Computed properties of Cu2SnS3 (Immm)

Cu2SnS3 was built from Pb2SnS3 (Imm2) by relaxing it anew from a structure of space group Imm2, then replacing Pb by Cu.

Method
The geometry is from r2SCAN (our DFT code, 500 eV cutoff) under symmetry constraints. Single-point runs followed with the hybrid HSE06 (our DFT code). Values from PBEsol (our DFT code) follow a separate relaxation.

Computing times, on virtual CPUs of a shared AMD EPYC server
Method | k-points | One run
r2SCAN (our DFT code) | 9×9×9 | 51 s on 1 CPU
r2SCAN (VASP) | 9×9×9 | not given
PBEsol (our DFT code) | 9×9×9 | 46 s on 1 CPU
TASK (VASP) | 9×9×9 | not given
HSE06 (our DFT code) | 9×9×9 | 53 s on 8 CPUs
One run is the wall time to compute the 6-atom cell from scratch, at fixed geometry with those k-points, plus any analysis of its bands, orbitals and charges, which differs between methods.

A machine-learned potential finds that this structure, once disturbed, distorts and gains at least 67 meV per atom. The formation energy's elemental references include the S8 molecule. HSE06 tends to make a metal's bands too wide and its moments too large, so a GGA is often nearer to measurement. The density of states is a broadened average over interpolated bands, and can be 20% or more from the value at the Fermi level itself.

Structure
{"space_group": "Immm (No. 71)", "abc_angstrom": [3.61, 5.225, 10.74], "angles": [90, 90, 90], "sites": [["S", "2d", 0, 0.5, 0], ["S", "4j", 0.5, 0, 0.1785], ["Sn", "2a", 0, 0, 0], ["Cu", "4i", 0, 0, 0.3371]]}

Properties
Formation energy (eV/atom): r2SCAN gives −0.272, PBEsol gives −0.247
Volume per atom (Å³): r2SCAN gives 16.88, PBEsol gives 16.36
Bulk modulus (GPa): PBEsol gives 98
Density of states at E_F (states/eV per atom): r2SCAN gives 0.52, HSE06 gives 0.39, PBEsol gives 0.51
Shear modulus (GPa): PBEsol gives 38
Debye temperature from elasticity (K): PBEsol gives 338

It has no band gap in r2SCAN, and the states at the Fermi level are mainly S p and Cu d. It has none in HSE06 either.

Experiment
A sample of this composition has been made, with a cell that fits Cc (quoted by Chen et al., 2017).

Stability
At 0 K, PBEsol finds it unstable, with imaginary vibration at the zone centre (down to 46i cm⁻¹).